Triclinic C6H8B2Te4 from first principles

C6H8B2Te4 was modelled from C6H8B2O4 (P-1) by replacing O by Te.

How was it computed?
VASP relaxed the cell in HSE06+D3, with PBE PAW potentials (H, B, C, Te_GW), a 520 eV cutoff, Gaussian smearing of 0.02 eV, 25% exact exchange screened at 0.2 1/Å, and energies, forces and stresses corrected to twice the k-points along each axis by r2SCAN's change. A copy was also relaxed with r2SCAN+D3(BJ) (our DFT code).

Computing times, on virtual CPUs of a shared AMD EPYC server
Method | k-points | One run
HSE06+D3 (VASP) | 3×3×2 | not given
r2SCAN+D3(BJ) (our DFT code) | 4×4×3 | 59 s on 1 CPU
MN15-L (VASP) | 4×4×3 | not given
r2SCAN+rVV10 (VASP) | 4×4×3 | not given
DD-PBE0 (VASP) | 2×2×2 | not given
One run is the wall time to compute the 20-atom cell from scratch, at fixed geometry with those k-points, plus any analysis of its bands, orbitals and charges, which differs between methods. One run of DD-PBE0 (VASP) leaves out the run for its permittivity. Semilocal runs correct the energies, forces and stresses of HSE06+D3 (VASP) for a coarse k-mesh, and a single run's time leaves them out.

An atom moved by 1.3 Å as the cell relaxed, so its bonds may not be those that it was built with. The cell's proportions changed by 97% as it relaxed. Spin-orbit coupling is left out of the properties listed below, though the crystal holds Te. The formation energy's elemental references include diamond-cubic C. HSE06+D3 (VASP): In tests on layered crystals, this functional mostly had a layer's own lattice within 1%, but put the layers 2 to 3% too far apart. The HSE06+D3 k-mesh is coarse, which can put its gap about 0.1 eV off.

Where are the atoms?
{"space_group": "P-1 (No. 2)", "abc_angstrom": [4.739, 7.026, 11.046], "angles": [104.89, 92.44, 95.82], "sites": [["H", "2i", 0.5535, 0.1075, 0.3543], ["H", "2i", 0.1085, 0.5133, 0.6364], ["H", "2i", 0.2017, 0.4954, 0.2085], ["H", "2i", 0.3506, 0.2728, 0.022], ["B", "2i", 0.1852, 0.2264, 0.7725], ["C", "2i", 0.0865, 0.3688, 0.8905], ["C", "2i", 0.1097, 0.4976, 0.1175], ["C", "2i", 0.1935, 0.3704, 0.0112], ["Te", "2i", 0.6751, 0.0487, 0.2122], ["Te", "2i", 0.1912, 0.2818, 0.5907]]}

What does the calculation predict?
Property | Method and value
Band gap (eV) | HSE06+D3 gives 2.38, r2SCAN+D3(BJ) gives 1.68
Formation energy (eV/atom) | r2SCAN+D3(BJ) gives 0.096
Volume per atom (Å³) | HSE06+D3 gives 17.64, r2SCAN+D3(BJ) gives 16.54
Harmonic-mean electron mass (m_e) | r2SCAN+D3(BJ) gives 1.698

In HSE06+D3 the gap is nearly direct. rVV10 in our DFT code disagrees on the harmonic-mean electron mass, giving 1.161 m_e. The hybrid DD-PBE0 in the program VASP disagrees on the band gap, giving 3.09 eV. The machine-learned potential MACE-MPA-0+D3(BJ) has no result, as it relaxes the crystal to another structure.

What is known of its stability?
At 0 K, rVV10 in our DFT code finds no imaginary vibration at the zone centre. In r2SCAN+D3(BJ) it is unstable against its elements.